CdMn2SiO6 (P-3m1)

The starting structure is that of InMnO3 (P6_3/mmc), with In replaced by equal parts of Cd and Si in one ordered arrangement.

Method
The geometry is from PBEsol (VASP, 520 eV cutoff) under symmetry constraints. Values from the machine-learned potential MACE-MPA-0 follow a separate relaxation.

Computing times, on virtual CPUs of a shared server
Method | k-points | One run
PBEsol (VASP) | 11×11×3 | 3.2 min on 2 CPUs
MACE-MPA-0 | n/a | under 1 s on 1 CPU
One run is the wall time to compute the 10-atom cell from scratch, at fixed geometry with those k-points, plus any analysis of its bands, orbitals and charges, which differs between methods.

A machine-learned potential finds that this structure, once disturbed, distorts and gains at least 171 meV per atom. PBEsol often misses the gap of magnetic compounds like this one. The formation energy's elemental references include antiferromagnetic fcc Mn. Bulk CdMn2SiO6 was computed with parallel spins. At its relaxed geometry under PBEsol, one antiparallel start ends about 145 meV per magnetic atom lower, so the moment, gap and stability given are not the ground state's.

Structure
The crystal is trigonal (P-3m1). Its primitive cell in POSCAR format:
CdMn2SiO6
1.0
3.4434 0 0
-1.7217 2.982 0
0 0 10.5738
O Si Mn Cd
6 1 2 1
Direct
0.6667 0.3333 0.456
0.3333 0.6667 0.544
0.3333 0.6667 0.8893
0.6667 0.3333 0.1107
0 0 0.3216
0 0 0.6784
0 0 0.5
0.6667 0.3333 0.2797
0.3333 0.6667 0.7203
0 0 0

Mn has 5 O at 1.79 to 2.04 Å; Cd has 6 O at 2.31 Å; Si has 8 O at 1.89 to 2.04 Å.

Stability
At 0 K, MACE-MPA-0 finds it unstable against strain.

Properties
Formation energy (eV/atom): PBEsol gives −1.529
Spin moment per atom (μB): PBEsol gives 0.80
Volume per atom (Å³): PBEsol gives 10.86, MACE-MPA-0 gives 11.27

It has no band gap in PBEsol.